Relaxed structures: La2PdAgGe2

In La2PdAgGe2, every Pd atom was replaced by Cu or Zn. Each began in the structure of La2PdAgGe2, and the atoms and the lattice relaxed within its symmetry.

La2PdAgGe2 (P-6m2), relaxed in r2SCAN+SOC:
{"group": "P-6m2", "cell": {"a": 4.413, "c": 8.466}, "sites": [["Ag", "1d", "1/3", "2/3", 0.5], ["Ge", "1b", 0, 0, 0.5], ["Ge", "1c", "1/3", "2/3", 0], ["La", "2i", "2/3", "1/3", 0.2395], ["Pd", "1a", 0, 0, 0]]}

La2CuAgGe2 (P-6m2), relaxed in PBEsol:
{"group": "P-6m2", "cell": {"a": 4.399, "c": 7.979}, "sites": [["Ag", "1d", "1/3", "2/3", 0.5], ["Cu", "1a", 0, 0, 0], ["Ge", "1b", 0, 0, 0.5], ["Ge", "1c", "1/3", "2/3", 0], ["La", "2i", "2/3", "1/3", 0.2446]]}

La2CuAgGe2 (P-6m2), relaxed in r2SCAN+SOC:
{"group": "P-6m2", "cell": {"a": 4.433, "c": 8.165}, "sites": [["Ag", "1d", "1/3", "2/3", 0.5], ["Cu", "1a", 0, 0, 0], ["Ge", "1b", 0, 0, 0.5], ["Ge", "1c", "1/3", "2/3", 0], ["La", "2i", "2/3", "1/3", 0.2454]]}

La2ZnAgGe2 (P-6m2), relaxed in PBEsol:
{"group": "P-6m2", "cell": {"a": 4.416, "c": 8.106}, "sites": [["Ag", "1d", "1/3", "2/3", 0.5], ["Ge", "1b", 0, 0, 0.5], ["Ge", "1c", "1/3", "2/3", 0], ["La", "2i", "2/3", "1/3", 0.256], ["Zn", "1a", 0, 0, 0]]}

La2ZnAgGe2 (P-6m2), relaxed in r2SCAN+SOC:
{"group": "P-6m2", "cell": {"a": 4.41, "c": 8.496}, "sites": [["Ag", "1d", "1/3", "2/3", 0.5], ["Ge", "1b", 0, 0, 0.5], ["Ge", "1c", "1/3", "2/3", 0], ["La", "2i", "2/3", "1/3", 0.257], ["Zn", "1a", 0, 0, 0]]}
